Orthorhombic Nb2Se5 from first principles

This crystal was modelled from Ta2O5 (Pmm2) by replacing Ta by Nb, then replacing O by Se.

VASP relaxed the cell in PBEsol, with PBE PAW potentials (Se, Nb_sv), a 520 eV cutoff, Gaussian smearing of 0.1 eV. That geometry also served for SCAN (VASP). A copy was also relaxed with the machine-learned potential MACE-MPA-0.

Computing times, on virtual CPUs of a shared server
Method | k-points | One run
PBEsol (VASP) | 6×3×4 | 3.7 min on 6 CPUs
SCAN (VASP) | 6×3×4 | 9.4 min on 6 CPUs
MACE-MPA-0 | n/a | under 1 s on 1 CPU
One run is the wall time to compute the 14-atom cell from scratch, at fixed geometry with those k-points, plus any analysis of its bands, orbitals and charges, which differs between methods.

A machine-learned potential finds that this structure, once disturbed, distorts and gains at least 89 meV per atom. The density of states is a broadened average over interpolated bands, and can be 20% or more from the value at the Fermi level itself.

The crystal is orthorhombic (Pmm2). Its primitive cell in fractional coordinates:
a, b, c = 4.862, 9.288, 7.915 Å; α, β, γ = 90°, 90°, 90°
Se 0.5 0.69 0.0585
Se 0.5 0.31 0.0585
Se 0.5 0.5 0.5382
Se 0.5 0 0.4327
Se 0 0.7196 0.3353
Se 0 0.5 0.8435
Se 0 0.1548 0.7143
Se 0 0.2804 0.3353
Se 0 0 0.108
Se 0 0.8452 0.7143
Nb 0 0.746 0.9879
Nb 0 0.254 0.9879
Nb 0 0.5 0.5213
Nb 0 0 0.4384

Property | PBEsol | MACE-MPA-0 | SCAN
Formation energy (eV/atom) | −0.385 | −0.387 | n/a
Volume per atom (Å³) | 25.53 | 26.98 | n/a
Density of states within 0.4 eV of E_F (states/eV per atom) | 0.48 | n/a | 0.43

It has no band gap in PBEsol, and the states at the Fermi level are mainly Se p and Nb d.

At 0 K, MACE-MPA-0 finds it unstable, with imaginary vibration at the zone centre (down to 57i cm⁻¹).